Magnetic moments of KNa2Fe2F7 (I4/mmm)

The starting structure is that of K3Zn2F7 (I4/mmm), with Zn replaced by Fe, and the K on one of its sites replaced by Na.

Method
VASP relaxed the atoms and the lattice in PBE+U, with PBE PAW potentials (F, Na_pv, K_sv, Fe_pv), a 520 eV cutoff, Gaussian smearing of 0.05 eV, U = 5.3 eV on Fe d and 4×4×4 k-points along the computed cell's own vectors. r2SCAN was run once at that geometry, with no U, from the same starting spins. The spins are collinear and spin–orbit coupling is left out, so no moment has an orbital part. An atom's moment is the part within a sphere round it, so the atoms' moments needn't add up to the cell's. In a test, such moments on V to Ni lay typically 0.2 to 0.4 μB from measured ordered moments. In a test, a search of spin orders like the one below ended with antiparallel spins for three in four known antiferromagnets, and with parallel ones for seven in eight ferromagnets.

Computing times, on virtual CPUs of a shared server
Method | k-points | Work | Runs | Total CPU time
PBE+U (VASP) | 4×4×4 | 1 cell of 24 atoms, relaxed | 8 | 4.2 h
r2SCAN (VASP) | 4×4×4 | 1 cell of 24 atoms, fixed geometry | 1 | 96 min
A total includes any relaxation, mostly from another method's geometry, and further runs for band edges, spin states, other properties or references, whose cells and meshes can differ.

A machine-learned potential finds that the relaxed structure, once disturbed, distorts and gains about 24 meV per atom or more. The PBE+U formation energy is against the pure elements, each relaxed by the same method but with no U on Fe. It includes the fitted corrections of Wang et al. (2021) that the Materials Project uses: −0.462 eV for each F and −2.256 eV for each Fe. In a test on known compounds, such values lay typically 0.05 eV per atom from measured enthalpies, and over 0.18 in one case of ten. It doesn't show whether the crystal is stable against other compounds.

Structure
The crystal is tetragonal (I4/mmm). Its 24-atom cell in JSON:
{"lattice_angstrom": [[4.2068, 4.2068, 0.0], [-4.2068, 4.2068, 0.0], [-2.1034, 2.1034, 9.837]], "species": ["F", "F", "F", "F", "F", "F", "F", "F", "F", "F", "F", "F", "F", "F", "Na", "Na", "Na", "Na", "K", "K", "Fe", "Fe", "Fe", "Fe"], "fractional": [[0.0, 0.0, 0.0], [0.25, 0.8543, 0.7914], [0.75, 0.8543, 0.7914], [0.75, 0.1457, 0.2086], [0.25, 0.1457, 0.2086], [0.5, 0.2936, 0.4129], [0.5, 0.7064, 0.5871], [0.5, 0.5, 0.0], [0.75, 0.3543, 0.7914], [0.25, 0.3543, 0.7914], [0.25, 0.6457, 0.2086], [0.75, 0.6457, 0.2086], [0.0, 0.7936, 0.4129], [0.0, 0.2064, 0.5871], [0.5, 0.1826, 0.6348], [0.5, 0.8174, 0.3652], [0.0, 0.6826, 0.6348], [0.0, 0.3174, 0.3652], [0.5, 0.0, 0.0], [0.0, 0.5, 0.0], [0.5, 0.3942, 0.2117], [0.5, 0.6058, 0.7883], [0.0, 0.8942, 0.2117], [0.0, 0.1058, 0.7883]]}

Spin moments in μB, in the same order of atoms:
PBE+U: 0.00 0.00 0.00 0.00 0.00 0.04 −0.04 0.00 0.00 0.00 0.00 0.00 −0.04 0.04 0.00 0.00 0.00 0.00 0.00 0.00 3.76 −3.76 −3.76 3.76
r2SCAN: 0.00 0.00 0.00 0.00 0.00 0.06 −0.06 0.00 0.00 0.00 0.00 0.00 −0.06 0.06 0.00 0.00 0.00 0.00 0.00 0.00 3.66 −3.66 −3.66 3.66

Results
Net spin moment of the 24-atom cell: PBE+U gives 0.00 μB, r2SCAN gives 0.00 μB
Formation energy: PBE+U gives −2.779 eV/atom
Volume: PBE+U gives 14.51 Å³ per atom

In PBE+U the state given has antiparallel spins that cancel, and a gap at the computed k-points. Its spins started with sizes of 5 μB on Fe. The cell was doubled to hold this order. The crystal was first relaxed from a start with parallel spins, and two other patterns of signs were then tried at that geometry. The lower lay 21 meV per atom of Fe below the first state, so it was relaxed in its turn and is the one given. The first had parallel spins, with a net moment of 16.00 μB for this cell. An order that wasn't tried may lie lower. The relaxation kept the symmetry of the atoms and their starting spins. Any distortions of under 0.02 Å were then averaged out.